Relaxed structures: Li2BaS2

In Li2BaS2, every S atom was replaced by Se or Te. Each began in the structure of Li2BaS2, and the atoms and the lattice relaxed within its symmetry.

Li2BaS2 (P-3m1), relaxed in r2SCAN (VASP):
{"group": "P-3m1", "cell": {"a": 4.285, "c": 7.126}, "sites": [["Ba", "1a", 0, 0, 0], ["Li", "2d", "1/3", "2/3", 0.3871], ["S", "2d", "1/3", "2/3", 0.7276]]}

Li2BaS2 (P-3m1), relaxed in LDA (ABINIT):
{"group": "P-3m1", "cell": {"a": 4.19, "c": 6.999}, "sites": [["Ba", "1a", 0, 0, 0], ["Li", "2d", "1/3", "2/3", 0.3867], ["S", "2d", "1/3", "2/3", 0.7271]]}

Li2BaS2 (P-3m1), relaxed in r2SCAN+D3(BJ) (GPAW):
{"group": "P-3m1", "cell": {"a": 4.268, "c": 7.13}, "sites": [["Ba", "1a", 0, 0, 0], ["Li", "2d", "1/3", "2/3", 0.3874], ["S", "2d", "1/3", "2/3", 0.7273]]}

Li2BaSe2 (P-3m1), relaxed in PBEsol (Quantum ESPRESSO):
{"group": "P-3m1", "cell": {"a": 4.415, "c": 7.353}, "sites": [["Ba", "1a", 0, 0, 0], ["Li", "2d", "1/3", "2/3", 0.3835], ["Se", "2d", "1/3", "2/3", 0.7308]]}

Li2BaSe2 (P-3m1), relaxed in LDA (ABINIT):
{"group": "P-3m1", "cell": {"a": 4.356, "c": 7.274}, "sites": [["Ba", "1a", 0, 0, 0], ["Li", "2d", "1/3", "2/3", 0.3837], ["Se", "2d", "1/3", "2/3", 0.7293]]}

Li2BaSe2 (P-3m1), relaxed in r2SCAN+D3(BJ) (GPAW):
{"group": "P-3m1", "cell": {"a": 4.437, "c": 7.413}, "sites": [["Ba", "1a", 0, 0, 0], ["Li", "2d", "1/3", "2/3", 0.3846], ["Se", "2d", "1/3", "2/3", 0.7293]]}

Li2BaTe2 (P-3m1), relaxed in PBEsol (Quantum ESPRESSO):
{"group": "P-3m1", "cell": {"a": 4.715, "c": 7.858}, "sites": [["Ba", "1a", 0, 0, 0], ["Li", "2d", "1/3", "2/3", 0.3788], ["Te", "2d", "1/3", "2/3", 0.733]]}

Li2BaTe2 (P-3m1), relaxed in LDA (ABINIT):
{"group": "P-3m1", "cell": {"a": 4.653, "c": 7.77}, "sites": [["Ba", "1a", 0, 0, 0], ["Li", "2d", "1/3", "2/3", 0.379], ["Te", "2d", "1/3", "2/3", 0.7316]]}

Li2BaTe2 (P-3m1), relaxed in r2SCAN+D3(BJ) (GPAW):
{"group": "P-3m1", "cell": {"a": 4.748, "c": 7.934}, "sites": [["Ba", "1a", 0, 0, 0], ["Li", "2d", "1/3", "2/3", 0.3801], ["Te", "2d", "1/3", "2/3", 0.7318]]}

Li2BaSe2 (P-3m1), held on the lattice of Li2BaS2, relaxed in r2SCAN (VASP):
{"group": "P-3m1", "cell": {"a": 4.284, "c": 7.126}, "sites": [["Ba", "1a", 0, 0, 0], ["Li", "2d", "1/3", "2/3", 0.3822], ["Se", "2d", "1/3", "2/3", 0.7254]]}

Li2BaSe2 (P-3m1), held on the lattice of Li2BaS2, relaxed in PBEsol (Quantum ESPRESSO):
{"group": "P-3m1", "cell": {"a": 4.244, "c": 7.067}, "sites": [["Ba", "1a", 0, 0, 0], ["Li", "2d", "1/3", "2/3", 0.3807], ["Se", "2d", "1/3", "2/3", 0.726]]}

Li2BaSe2 (P-3m1), held on the lattice of Li2BaS2, relaxed in LDA (ABINIT):
{"group": "P-3m1", "cell": {"a": 4.19, "c": 6.999}, "sites": [["Ba", "1a", 0, 0, 0], ["Li", "2d", "1/3", "2/3", 0.3808], ["Se", "2d", "1/3", "2/3", 0.7243]]}

Li2BaSe2 (P-3m1), held on the lattice of Li2BaS2, relaxed in r2SCAN+D3(BJ) (GPAW):
{"group": "P-3m1", "cell": {"a": 4.268, "c": 7.131}, "sites": [["Ba", "1a", 0, 0, 0], ["Li", "2d", "1/3", "2/3", 0.3819], ["Se", "2d", "1/3", "2/3", 0.7248]]}
